Relaxed structures from a DFT study of Rh on Al's site in Al2O3 (R-3c)

They can include metastable forms and reference structures, such as a clean host or a free molecule. Learned potentials proposed many of the starting structures, and made any amorphous part.

A periodic cell (Al75O114Rh, charge -3, atomic moments summing to 1 μB), relaxed in r2SCAN:
190
Lattice="7.1392 9.6176 4.3319 11.8987 -1.3739 -4.3319 -4.7595 10.9915 -4.3319" pbc="T T T"
O 8.013 7.856 -7.617
O 5.009 9.693 -7.561
O 8.35 11.332 -7.596
Rh 7.062 9.75 -7.422
Al 7.133 6.982 -6.233
Al 9.468 10.93 -6.207
Al 4.81 10.95 -6.203
O 8.797 4.223 -5.411
O 6.219 5.505 -5.419
O 10.983 5.497 -5.416
O 8.803 6.741 -5.401
O 4.015 6.758 -5.406
O 11.186 8.348 -5.401
O 1.642 8.35 -5.416
O 3.794 9.621 -5.372
O 1.633 10.884 -5.406
O 11.183 10.881 -5.412
O 4.03 12.479 -5.414
O 8.816 12.497 -5.389
O 6.222 13.749 -5.41
O 10.994 13.754 -5.407
O 8.789 15.002 -5.419
O 6.373 8.264 -5.264
O 8.707 9.638 -5.255
O 6.341 10.958 -5.276
Al 7.142 4.148 -4.587
Al 11.904 4.139 -4.575
Al 0.011 8.237 -4.574
Al 2.395 12.355 -4.58
Al 11.892 12.363 -4.582
Al 9.493 16.473 -4.575
Al 4.753 8.243 -4.537
Al 9.527 8.239 -4.538
Al 7.145 12.369 -4.542
Al 7.143 9.614 -4.242
Al 11.902 1.41 -4.097
Al 4.765 5.507 -4.092
Al 9.518 5.499 -4.095
Al -2.331 9.618 -4.08
Al 2.38 9.619 -4.088
Al 11.896 9.618 -4.087
Al 4.767 13.736 -4.091
Al 9.522 13.733 -4.093
Al 11.842 17.799 -4.092
O 7.866 2.883 -3.256
O 12.634 2.906 -3.254
O 5.686 4.127 -3.259
O 3.108 5.392 -3.255
O 7.865 5.394 -3.254
O 12.629 5.4 -3.254
O 0.744 6.976 -3.251
O -1.416 8.223 -3.251
O 12.821 8.24 -3.253
O 12.632 11.105 -3.255
O 0.953 12.367 -3.253
O 10.445 12.357 -3.251
O 3.115 13.632 -3.255
O 12.62 13.615 -3.252
O -1.486 13.712 -3.261
O 15.007 15.111 -3.258
O 5.493 15.225 -3.255
O 8.036 16.471 -3.255
O 10.175 17.708 -3.257
O 7.93 0.088 -3.248
O 10.235 1.255 -3.24
O 10.436 4.124 -3.244
O 5.458 6.951 -3.192
O 10.26 6.971 -3.248
O 3.289 8.241 -3.242
O 8.079 8.243 -3.224
O 0.74 9.51 -3.239
O 5.482 9.496 -3.225
O 10.298 9.496 -3.189
O -1.612 11.112 -3.237
O 3.119 11.109 -3.249
O 7.862 11.117 -3.228
O 5.671 12.408 -3.198
O 7.872 13.64 -3.248
O 10.246 15.21 -3.241
O 12.815 16.465 -3.244
Al 9.515 2.735 -2.401
Al 14.303 2.718 -2.418
Al 4.759 2.763 -2.416
Al -2.404 6.874 -2.413
Al 2.389 6.877 -2.402
Al 7.138 6.899 -2.406
Al 11.891 6.873 -2.403
Al 0.01 11.006 -2.396
Al 4.785 10.982 -2.405
Al 9.499 10.976 -2.407
Al 14.276 10.985 -2.411
Al 2.399 15.118 -2.409
Al 7.137 15.101 -2.404
Al 11.912 15.112 -2.396
Al 9.533 19.255 -2.416
Al 4.754 -0.006 -1.933
Al 2.384 4.135 -1.946
Al 7.151 4.14 -1.939
Al 11.904 4.118 -1.932
Al 0 8.245 -1.927
Al 14.27 8.239 -1.947
Al 4.785 8.259 -1.909
Al 9.498 8.258 -1.909
Al 7.141 12.34 -1.912
Al 2.395 12.36 -1.935
Al 11.887 12.364 -1.936
Al 16.672 12.36 -1.928
Al 0.004 16.501 -1.932
Al 4.771 16.49 -1.945
Al 9.512 16.488 -1.93
O 4.076 1.508 -1.097
O 1.474 2.771 -1.135
O 6.245 2.757 -1.091
O -0.722 4.047 -1.08
O 4.056 4.037 -1.115
O 8.795 4.009 -1.088
O 1.66 5.617 -1.087
O 6.421 5.603 -1.083
O 11.174 5.601 -1.09
O 15.897 5.591 -1.082
O 8.613 6.843 -1.106
O 3.834 6.88 -1.075
O 13.345 6.868 -1.089
O 1.647 8.132 -1.086
O 6.419 8.128 -1.068
O 11.167 8.123 -1.075
O 15.902 8.128 -1.136
O 4.004 9.735 -1.105
O 8.795 9.74 -1.069
O 13.525 9.734 -1.109
O 1.462 10.995 -1.086
O 6.211 10.993 -1.069
O 10.982 11.002 -1.08
O 15.706 11.009 -1.087
O 4.024 12.257 -1.082
O 8.81 12.281 -1.107
O 13.538 12.272 -1.089
O 1.653 13.839 -1.088
O 6.421 13.855 -1.078
O 11.174 13.855 -1.086
O 3.85 15.097 -1.105
O 8.598 15.119 -1.087
O 1.655 16.348 -1.089
O 6.415 16.37 -1.085
O 4.049 17.956 -1.129
O 6.242 19.223 -1.08
Al 2.479 1.471 -0.208
Al 4.77 5.513 -0.246
Al 9.524 5.496 -0.248
Al 2.381 9.617 -0.249
Al 11.888 9.618 -0.245
Al 16.545 9.619 -0.196
Al 4.768 13.734 -0.244
Al 9.52 13.745 -0.25
Al 2.423 17.776 -0.21
Al 7.143 9.62 -0.061
Al 4.841 2.78 0.23
Al 2.386 6.87 0.242
Al 7.151 6.878 0.232
Al 11.897 6.872 0.242
Al 4.763 10.987 0.232
Al 9.514 10.998 0.232
Al 14.231 11.039 0.231
Al 2.374 15.067 0.237
Al 7.139 15.116 0.241
O 7.907 8.3 1.026
O 5.617 9.621 1.026
O 7.905 10.944 1.025
O 5.53 4.258 1.071
O 3.307 5.498 1.079
O 8.073 5.483 1.068
O 5.483 6.753 1.074
O 10.261 6.754 1.072
O 3.099 8.35 1.071
O 12.628 8.357 1.079
O 10.454 9.618 1.077
O 3.093 10.886 1.066
O 12.602 10.901 1.07
O 5.483 12.5 1.065
O 10.262 12.495 1.066
O 3.301 13.719 1.076
O 8.064 13.758 1.069
O 5.489 15.008 1.08
Al 4.794 8.286 1.887
Al 9.471 8.257 1.896
Al 7.157 12.328 1.877
O 6.173 8.124 3.225
O 8.915 9.535 3.24
O 6.304 11.229 3.187
Al 7.124 9.644 3.292

A periodic cell (Al75O114Rh, charge -1, atomic moments summing to 1 μB), relaxed in r2SCAN:
190
Lattice="7.1392 9.6176 4.3319 11.8987 -1.3739 -4.3319 -4.7595 10.9915 -4.3319" pbc="T T T"
O 5.21 9.757 -7.653
O 7.944 7.979 -7.638
O 8.162 11.125 -7.634
Rh 7.148 9.613 -6.721
Al 7.152 6.874 -6.27
Al 4.759 10.977 -6.284
Al 9.506 10.975 -6.243
O 8.793 4.23 -5.411
O 6.217 5.491 -5.419
O 10.981 5.491 -5.415
O 4.021 6.758 -5.41
O 8.803 6.756 -5.407
O 11.193 8.344 -5.399
O 1.645 8.355 -5.416
O 3.825 9.616 -5.408
O 1.637 10.879 -5.406
O 11.19 10.884 -5.415
O 4.025 12.479 -5.42
O 8.79 12.488 -5.408
O 10.98 13.746 -5.409
O 6.216 13.751 -5.407
O 8.789 15.004 -5.416
O 6.404 8.263 -5.32
O 6.351 10.944 -5.33
O 8.767 9.68 -5.193
Al 7.138 4.129 -4.574
Al 11.899 4.123 -4.571
Al 0.004 8.24 -4.571
Al 4.747 8.244 -4.557
Al 2.382 12.362 -4.577
Al 7.143 12.387 -4.553
Al 11.899 12.365 -4.574
Al 9.508 16.485 -4.573
Al 9.557 8.225 -4.53
Al 11.885 1.382 -4.095
Al 4.761 5.498 -4.094
Al 9.516 5.492 -4.092
Al -2.359 9.614 -4.097
Al 2.379 9.621 -4.094
Al 7.174 9.619 -4.101
Al 11.905 9.623 -4.086
Al 4.755 13.736 -4.095
Al 9.522 13.737 -4.092
Al 11.871 17.854 -4.098
O 10.236 1.271 -3.252
O 7.862 2.873 -3.251
O 12.625 2.875 -3.254
O 3.108 5.387 -3.252
O 12.626 5.389 -3.251
O 0.737 6.976 -3.251
O -1.438 8.232 -3.253
O 12.822 8.24 -3.251
O 3.107 13.628 -3.25
O 12.622 13.627 -3.25
O 8.047 16.48 -3.25
O 12.816 16.487 -3.251
O 10.212 17.734 -3.257
O 7.979 0.052 -3.242
O 5.678 4.124 -3.249
O 10.437 4.122 -3.248
O 7.866 5.39 -3.246
O 5.477 6.97 -3.226
O 10.255 6.967 -3.238
O 3.299 8.246 -3.245
O 8.076 8.238 -3.211
O 0.733 9.507 -3.246
O 5.497 9.501 -3.237
O 10.301 9.489 -3.178
O -1.645 11.098 -3.238
O 3.115 11.103 -3.248
O 7.861 11.119 -3.212
O 12.633 11.109 -3.248
O 0.931 12.363 -3.249
O 5.678 12.385 -3.226
O 10.439 12.361 -3.246
O -1.606 13.648 -3.241
O 7.872 13.636 -3.243
O 5.486 15.222 -3.25
O 10.245 15.221 -3.248
O 15.007 15.177 -3.244
Al 9.514 2.744 -2.405
Al 14.279 2.739 -2.41
Al 4.754 2.754 -2.402
Al -2.38 6.87 -2.409
Al 2.383 6.87 -2.406
Al 7.138 6.873 -2.4
Al 11.9 6.867 -2.401
Al 0.001 10.994 -2.398
Al 4.769 10.989 -2.409
Al 9.521 10.984 -2.4
Al 14.277 10.991 -2.406
Al 2.382 15.112 -2.405
Al 7.135 15.111 -2.404
Al 11.901 15.118 -2.406
Al 9.518 19.244 -2.415
Al 4.754 0.005 -1.924
Al 2.381 4.131 -1.932
Al 7.137 4.125 -1.927
Al 11.898 4.121 -1.928
Al 0.004 8.241 -1.928
Al 4.765 8.245 -1.921
Al 9.519 8.245 -1.902
Al 14.257 8.243 -1.941
Al 2.384 12.364 -1.927
Al 7.141 12.362 -1.914
Al 11.894 12.367 -1.925
Al 16.654 12.363 -1.926
Al 0 16.488 -1.926
Al 4.764 16.479 -1.932
Al 9.514 16.489 -1.929
O 4.03 1.49 -1.08
O 6.218 2.749 -1.083
O 1.462 2.769 -1.112
O -0.734 4.016 -1.085
O 4.034 4.018 -1.087
O 8.786 4.014 -1.084
O 1.65 5.612 -1.085
O 6.412 5.608 -1.078
O 11.169 5.603 -1.084
O 15.92 5.603 -1.085
O 3.837 6.87 -1.082
O 8.599 6.866 -1.07
O 13.347 6.865 -1.087
O 1.652 8.129 -1.088
O 6.41 8.13 -1.07
O 11.169 8.122 -1.067
O 15.889 8.127 -1.139
O 4.032 9.728 -1.083
O 8.79 9.732 -1.064
O 13.531 9.733 -1.095
O 1.468 10.989 -1.083
O 6.214 10.992 -1.07
O 10.974 10.999 -1.07
O 15.723 10.994 -1.088
O 4.032 12.252 -1.081
O 8.791 12.258 -1.073
O 13.543 12.262 -1.082
O 1.653 13.85 -1.083
O 6.412 13.851 -1.078
O 11.166 13.852 -1.084
O 3.841 15.106 -1.088
O 8.596 15.115 -1.085
O 1.652 16.374 -1.084
O 6.413 16.373 -1.083
O 4.044 17.954 -1.114
O 6.222 19.233 -1.082
Al 16.613 9.605 -0.256
Al 2.391 17.855 -0.251
Al 2.382 1.397 -0.24
Al 4.759 5.498 -0.239
Al 9.52 5.493 -0.24
Al 2.382 9.613 -0.247
Al 7.137 9.618 -0.228
Al 11.892 9.617 -0.238
Al 4.76 13.737 -0.24
Al 9.517 13.743 -0.241
Al 4.773 2.752 0.244
Al 2.379 6.866 0.238
Al 7.141 6.869 0.247
Al 11.896 6.87 0.243
Al 4.756 10.99 0.242
Al 9.515 10.998 0.249
Al 14.25 11.013 0.239
Al 2.377 15.102 0.241
Al 7.138 15.113 0.24
O 5.496 4.239 1.082
O 3.301 5.495 1.084
O 8.061 5.489 1.081
O 5.486 6.762 1.086
O 10.251 6.754 1.08
O 3.101 8.348 1.067
O 7.862 8.356 1.091
O 12.62 8.357 1.088
O 5.681 9.62 1.085
O 10.433 9.617 1.088
O 3.099 10.883 1.072
O 7.865 10.879 1.091
O 12.606 10.889 1.081
O 5.488 12.476 1.085
O 10.248 12.485 1.082
O 3.302 13.733 1.08
O 8.058 13.747 1.078
O 5.489 15 1.085
Al 9.514 8.237 1.927
Al 4.747 8.252 1.921
Al 7.143 12.368 1.928
Al 7.134 9.62 2.434
O 6.204 8.243 3.252
O 8.796 9.505 3.255
O 6.4 11.111 3.253

A periodic cell (Al75O114Rh, charge +1, atomic moments summing to 1 μB), relaxed in r2SCAN:
190
Lattice="7.1392 9.6176 4.3319 11.8987 -1.3739 -4.3319 -4.7595 10.9915 -4.3319" pbc="T T T"
O 7.921 8.073 -7.606
O 5.419 9.709 -7.607
O 8.088 11.063 -7.608
Rh 7.138 9.616 -6.681
Al 7.144 6.809 -6.266
Al 4.707 11.022 -6.262
Al 9.57 11.025 -6.266
O 8.79 4.235 -5.419
O 6.215 5.483 -5.414
O 10.976 5.499 -5.416
O 4.031 6.758 -5.415
O 8.787 6.766 -5.421
O 6.413 8.3 -5.367
O 1.657 8.354 -5.416
O 11.17 8.354 -5.415
O 3.849 9.617 -5.422
O 8.642 9.645 -5.37
O 1.655 10.88 -5.419
O 6.363 10.906 -5.366
O 11.182 10.883 -5.414
O 4.022 12.487 -5.413
O 8.785 12.469 -5.421
O 6.218 13.74 -5.415
O 10.976 13.737 -5.419
O 8.788 14.998 -5.416
Al 7.141 4.114 -4.569
Al 11.901 4.132 -4.576
Al 0.009 8.236 -4.576
Al 4.72 8.236 -4.55
Al 9.545 8.212 -4.55
Al 2.373 12.368 -4.568
Al 7.153 12.404 -4.551
Al 11.905 12.37 -4.568
Al 9.509 16.483 -4.576
Al 11.878 1.411 -4.114
Al 4.759 5.489 -4.089
Al 9.516 5.485 -4.093
Al -2.335 9.618 -4.116
Al 2.373 9.626 -4.092
Al 11.905 9.619 -4.089
Al 4.755 13.743 -4.088
Al 9.531 13.741 -4.092
Al 11.878 17.819 -4.117
Al 7.138 9.618 -3.985
O 8.053 -0.001 -3.252
O 12.626 2.866 -3.255
O 10.441 4.12 -3.253
O 3.111 5.386 -3.25
O 12.628 5.386 -3.251
O 0.732 6.98 -3.251
O 5.488 6.985 -3.251
O -1.45 8.241 -3.255
O 0.729 9.507 -3.253
O 10.245 9.503 -3.251
O 5.686 12.364 -3.25
O -1.645 13.637 -3.252
O 5.49 15.222 -3.25
O 10.251 15.224 -3.253
O 15.014 15.214 -3.253
O 8.061 16.485 -3.251
O 10.245 17.744 -3.255
O 10.245 1.251 -3.24
O 7.87 2.857 -3.249
O 5.684 4.12 -3.249
O 7.868 5.384 -3.249
O 10.245 6.974 -3.248
O 3.298 8.249 -3.249
O 8.064 8.237 -3.242
O 12.819 8.244 -3.25
O 5.481 9.507 -3.24
O -1.657 11.111 -3.241
O 3.109 11.103 -3.249
O 7.873 11.108 -3.241
O 12.628 11.104 -3.249
O 0.921 12.365 -3.249
O 10.442 12.365 -3.249
O 3.108 13.627 -3.249
O 7.876 13.629 -3.248
O 12.629 13.629 -3.249
O 12.832 16.488 -3.242
Al 4.761 2.749 -2.409
Al 9.518 2.757 -2.406
Al 14.276 2.76 -2.412
Al -2.366 6.866 -2.412
Al 2.379 6.867 -2.407
Al 7.137 6.859 -2.397
Al 11.902 6.869 -2.407
Al 0.009 10.988 -2.406
Al 4.752 10.999 -2.396
Al 9.53 10.994 -2.397
Al 14.277 10.991 -2.409
Al 2.381 15.111 -2.409
Al 7.139 15.115 -2.407
Al 11.893 15.107 -2.405
Al 9.511 19.225 -2.412
Al 4.764 0.002 -1.932
Al 2.383 4.127 -1.929
Al 7.138 4.12 -1.922
Al 11.897 4.125 -1.93
Al 0.004 8.243 -1.93
Al 4.756 8.244 -1.91
Al 9.522 8.24 -1.91
Al 14.274 8.242 -1.928
Al 2.38 12.368 -1.922
Al 7.142 12.368 -1.91
Al 11.902 12.364 -1.922
Al 16.655 12.368 -1.932
Al 0.001 16.482 -1.933
Al 4.764 16.482 -1.929
Al 9.518 16.483 -1.93
O 4.038 1.485 -1.085
O 6.218 2.749 -1.081
O 1.457 2.753 -1.089
O -0.732 4.016 -1.085
O 4.032 4.01 -1.083
O 8.79 4.012 -1.084
O 1.651 5.61 -1.085
O 6.41 5.608 -1.084
O 11.17 5.607 -1.087
O 15.927 5.6 -1.086
O 3.838 6.871 -1.084
O 8.596 6.867 -1.08
O 13.356 6.867 -1.085
O 1.652 8.133 -1.087
O 6.411 8.132 -1.082
O 11.17 8.131 -1.084
O 15.927 8.128 -1.087
O 4.03 9.731 -1.079
O 8.791 9.729 -1.082
O 13.55 9.729 -1.083
O 1.46 10.991 -1.084
O 6.218 10.991 -1.082
O 10.977 10.989 -1.083
O 15.733 10.997 -1.085
O 4.033 12.253 -1.083
O 8.793 12.253 -1.079
O 13.549 12.253 -1.081
O 1.652 13.85 -1.081
O 11.17 13.849 -1.084
O 6.412 13.851 -1.084
O 3.838 15.112 -1.084
O 8.598 15.112 -1.087
O 1.649 16.369 -1.085
O 6.414 16.375 -1.085
O 4.037 17.971 -1.089
O 6.226 19.235 -1.086
Al 2.398 1.383 -0.267
Al 16.64 9.629 -0.268
Al 2.381 17.838 -0.268
Al 4.759 5.496 -0.244
Al 9.521 5.495 -0.241
Al 2.379 9.617 -0.241
Al 7.14 9.617 -0.237
Al 11.899 9.615 -0.243
Al 4.762 13.74 -0.244
Al 9.52 13.74 -0.241
Al 4.768 2.753 0.238
Al 2.38 6.872 0.239
Al 7.141 6.867 0.245
Al 11.898 6.868 0.239
Al 4.758 10.991 0.246
Al 9.521 10.993 0.245
Al 14.27 10.996 0.238
Al 2.381 15.102 0.238
Al 7.143 15.112 0.239
O 5.49 4.235 1.081
O 3.303 5.498 1.082
O 8.063 5.494 1.083
O 5.489 6.76 1.083
O 10.249 6.756 1.079
O 3.107 8.355 1.08
O 7.867 8.356 1.086
O 12.627 8.353 1.082
O 5.685 9.618 1.087
O 10.44 9.616 1.083
O 3.108 10.879 1.084
O 7.868 10.877 1.087
O 12.626 10.879 1.081
O 5.491 12.475 1.084
O 10.25 12.478 1.083
O 3.304 13.737 1.081
O 8.063 13.741 1.08
O 5.492 15 1.082
Al 4.757 8.244 1.914
Al 9.521 8.239 1.914
Al 7.143 12.368 1.915
Al 7.14 9.617 2.409
O 6.22 8.239 3.258
O 8.793 9.507 3.258
O 6.407 11.102 3.259

A periodic cell (Al75O114Rh, charge +3, atomic moments summing to 2.8 μB), relaxed in r2SCAN:
190
Lattice="7.1392 9.6176 4.3319 11.8987 -1.3739 -4.3319 -4.7595 10.9915 -4.3319" pbc="T T T"
O 7.904 8.161 -7.59
O 5.497 9.682 -7.591
O 8.018 11.006 -7.59
Rh 7.139 9.616 -6.648
Al 7.131 6.756 -6.251
Al 9.622 11.039 -6.25
Al 4.668 11.055 -6.249
O 8.785 4.253 -5.421
O 6.207 5.468 -5.404
O 10.966 5.509 -5.419
O 4.037 6.757 -5.417
O 8.778 6.789 -5.441
O 6.429 8.3 -5.385
O 1.671 8.357 -5.419
O 11.168 8.359 -5.418
O 3.873 9.611 -5.441
O 8.636 9.659 -5.385
O 1.673 10.874 -5.421
O 6.356 10.891 -5.383
O 11.2 10.883 -5.404
O 8.77 12.448 -5.441
O 4.014 12.499 -5.404
O 6.215 13.733 -5.417
O 10.963 13.722 -5.421
O 8.784 14.983 -5.419
Al 7.14 4.105 -4.56
Al 11.899 4.144 -4.581
Al 0.021 8.232 -4.582
Al 2.367 12.372 -4.56
Al 11.913 12.373 -4.56
Al 9.5 16.474 -4.582
Al 4.704 8.228 -4.532
Al 9.56 8.202 -4.532
Al 7.156 12.421 -4.532
Al 11.852 1.435 -4.141
Al 4.755 5.482 -4.081
Al 9.517 5.478 -4.084
Al -2.302 9.627 -4.141
Al 2.366 9.627 -4.084
Al 11.913 9.618 -4.081
Al 9.536 13.745 -4.084
Al 4.752 13.75 -4.081
Al 11.87 17.788 -4.142
Al 7.139 9.617 -3.915
O 8.076 -0.013 -3.259
O 12.618 2.853 -3.258
O 10.442 4.113 -3.255
O 7.868 5.384 -3.253
O 12.625 5.378 -3.252
O 0.726 6.986 -3.252
O 5.488 6.987 -3.256
O -1.456 8.255 -3.259
O 0.722 9.51 -3.254
O 10.243 9.501 -3.256
O 3.11 11.102 -3.252
O 5.689 12.362 -3.256
O 10.442 12.364 -3.252
O -1.668 13.622 -3.26
O 10.256 15.227 -3.254
O 15.013 15.242 -3.26
O 8.069 16.487 -3.252
O 10.258 17.742 -3.259
O 10.239 1.237 -3.239
O 7.871 2.851 -3.249
O 5.686 4.12 -3.243
O 3.108 5.387 -3.246
O 10.244 6.97 -3.246
O 8.064 8.23 -3.244
O 12.819 8.24 -3.247
O 3.295 8.252 -3.246
O 5.476 9.51 -3.242
O -1.666 11.123 -3.24
O 7.879 11.11 -3.243
O 12.628 11.105 -3.243
O 0.916 12.366 -3.249
O 3.107 13.625 -3.243
O 7.88 13.629 -3.246
O 12.634 13.632 -3.249
O 5.493 15.223 -3.246
O 12.848 16.489 -3.24
Al 4.764 2.751 -2.411
Al 9.513 2.768 -2.398
Al 14.265 2.763 -2.419
Al -2.357 6.873 -2.419
Al 2.373 6.868 -2.405
Al 7.133 6.851 -2.39
Al 11.903 6.863 -2.405
Al 0.022 10.987 -2.399
Al 4.748 11.006 -2.39
Al 9.539 10.994 -2.39
Al 14.275 10.992 -2.411
Al 2.382 15.109 -2.412
Al 7.143 15.119 -2.405
Al 11.886 15.096 -2.398
Al 9.513 19.214 -2.419
Al 4.78 -0.003 -1.939
Al 2.382 4.126 -1.928
Al 7.138 4.118 -1.917
Al 11.892 4.125 -1.927
Al 0.008 8.247 -1.928
Al 4.753 8.238 -1.898
Al 9.527 8.238 -1.898
Al 14.274 8.241 -1.928
Al 2.379 12.368 -1.917
Al 7.14 12.373 -1.898
Al 11.903 12.364 -1.917
Al 16.65 12.382 -1.938
Al -0.01 16.47 -1.938
Al 4.765 16.482 -1.928
Al 9.519 16.477 -1.928
O 4.054 1.481 -1.09
O 1.445 2.74 -1.076
O 6.217 2.749 -1.08
O -0.737 4.018 -1.09
O 4.026 4.004 -1.08
O 8.791 4.015 -1.082
O 1.647 5.606 -1.086
O 6.408 5.606 -1.082
O 11.17 5.605 -1.084
O 15.927 5.594 -1.091
O 3.835 6.865 -1.082
O 8.595 6.87 -1.078
O 13.36 6.864 -1.086
O 1.651 8.133 -1.084
O 6.412 8.135 -1.084
O 11.175 8.13 -1.083
O 15.943 8.123 -1.076
O 4.034 9.73 -1.077
O 8.787 9.727 -1.083
O 13.559 9.726 -1.08
O 1.463 10.988 -1.081
O 6.221 10.987 -1.083
O 10.979 10.988 -1.082
O 15.729 11.011 -1.089
O 8.791 12.25 -1.077
O 4.033 12.256 -1.082
O 13.549 12.251 -1.08
O 11.166 13.847 -1.081
O 1.654 13.85 -1.08
O 6.411 13.854 -1.082
O 3.836 15.12 -1.08
O 8.6 15.111 -1.083
O 1.638 16.358 -1.09
O 6.414 16.379 -1.086
O 4.033 17.987 -1.076
O 6.23 19.237 -1.091
Al 2.431 1.393 -0.295
Al 16.617 9.65 -0.294
Al 2.373 17.807 -0.295
Al 4.757 5.49 -0.248
Al 9.52 5.495 -0.24
Al 2.381 9.616 -0.24
Al 7.14 9.616 -0.237
Al 11.905 9.615 -0.248
Al 4.759 13.744 -0.248
Al 9.519 13.738 -0.24
Al 4.774 2.758 0.236
Al 2.377 6.869 0.238
Al 7.141 6.865 0.244
Al 11.901 6.865 0.237
Al 4.757 10.992 0.245
Al 9.523 10.992 0.245
Al 14.263 10.996 0.236
Al 2.384 15.095 0.235
Al 7.143 15.116 0.237
O 5.486 4.234 1.084
O 3.3 5.495 1.079
O 8.062 5.498 1.09
O 5.491 6.758 1.089
O 10.251 6.755 1.081
O 3.106 8.353 1.082
O 7.87 8.355 1.092
O 12.63 8.351 1.079
O 5.683 9.616 1.092
O 10.441 9.618 1.088
O 3.112 10.878 1.091
O 7.868 10.879 1.092
O 12.629 10.875 1.084
O 5.489 12.474 1.089
O 10.246 12.474 1.091
O 3.306 13.741 1.084
O 8.063 13.742 1.082
O 5.491 15.003 1.079
Al 4.751 8.24 1.896
Al 9.527 8.235 1.896
Al 7.143 12.375 1.896
Al 7.14 9.616 2.392
O 6.239 8.237 3.276
O 8.785 9.526 3.277
O 6.396 11.086 3.277
